Relaxed structures: Ga3NAs2

Films of Ga3NAs2 with (100) faces were cut to different thicknesses. Each has the bulk's composition, and bare surfaces. Indices refer to the conventional cell of the ordered crystal (Imm2). The in-plane lattice was held at the bulk's, and all atoms relaxed.

Ga3NAs2 (Imm2), relaxed in PBEsol (VASP):
{"group": "Imm2", "cell": {"a": 3.727, "b": 11.257, "c": 5.219}, "sites": [["As", "4d", 0, 0.3358, 0.0041], ["Ga", "2b", 0, 0.5, 0.3094], ["Ga", "4d", 0, 0.1413, 0.2165], ["N", "2a", 0, 0, 0.9993]]}

The (100) surface of Ga3NAs2 (Imm2), 3.7 Å film, relaxed in PBEsol (VASP):
12
Lattice="5.2192 0 0 0 11.2573 0 0 0 14.864" pbc="T T F"
As 2.412 2.047 5.984
As 2.412 9.211 5.984
Ga 1.392 0 6.828
N 2.366 5.629 7.169
Ga 1.581 3.927 7.317
Ga 1.581 7.331 7.317
Ga 4.19 1.702 7.547
Ga 4.19 9.555 7.547
N 4.975 0 7.695
Ga 4.002 5.629 8.036
As 5.022 3.582 8.88
As 5.022 7.675 8.88

The (100) surface of Ga3NAs2 (Imm2), 5.6 Å film, relaxed in PBEsol (VASP):
18
Lattice="5.2192 0 0 0 11.2573 0 0 0 16.728" pbc="T T F"
As 2.627 1.803 6.141
As 2.627 9.454 6.141
N 2.498 5.629 6.705
Ga 1.683 3.955 6.767
Ga 1.683 7.303 6.767
Ga 1.154 0 6.898
N 5.042 0 8.364
Ga 3.813 1.603 8.364
As 5.06 3.718 8.364
Ga 3.554 5.629 8.364
As 5.06 7.539 8.364
Ga 3.813 9.655 8.364
Ga 1.154 0 9.83
Ga 1.683 3.955 9.961
N 2.498 5.629 10.023
Ga 1.683 7.303 9.961
As 2.627 1.803 10.587
As 2.627 9.454 10.587

The (100) surface of Ga3NAs2 (Imm2), 7.5 Å film, relaxed in PBEsol (VASP):
24
Lattice="5.2192 0 0 0 11.2573 0 0 0 18.5919" pbc="T T F"
As 2.635 1.833 6.103
As 2.635 9.424 6.103
Ga 1.699 3.949 6.866
N 2.497 5.629 6.852
Ga 1.699 7.309 6.866
Ga 1.284 0 7.005
Ga 3.946 1.615 8.209
Ga 3.946 9.642 8.209
N 5.104 0 8.351
As 5.088 3.766 8.401
As 5.088 7.491 8.401
Ga 3.525 5.629 8.463
Ga 0.915 0 10.129
As 2.478 1.862 10.191
N 2.494 5.629 10.241
As 2.478 9.395 10.191
Ga 1.336 4.014 10.383
Ga 1.336 7.243 10.383
Ga 3.894 5.629 11.587
N 5.107 0 11.74
Ga 4.308 1.68 11.726
Ga 4.308 9.577 11.726
As 0.025 3.795 12.489
As 0.025 7.462 12.489
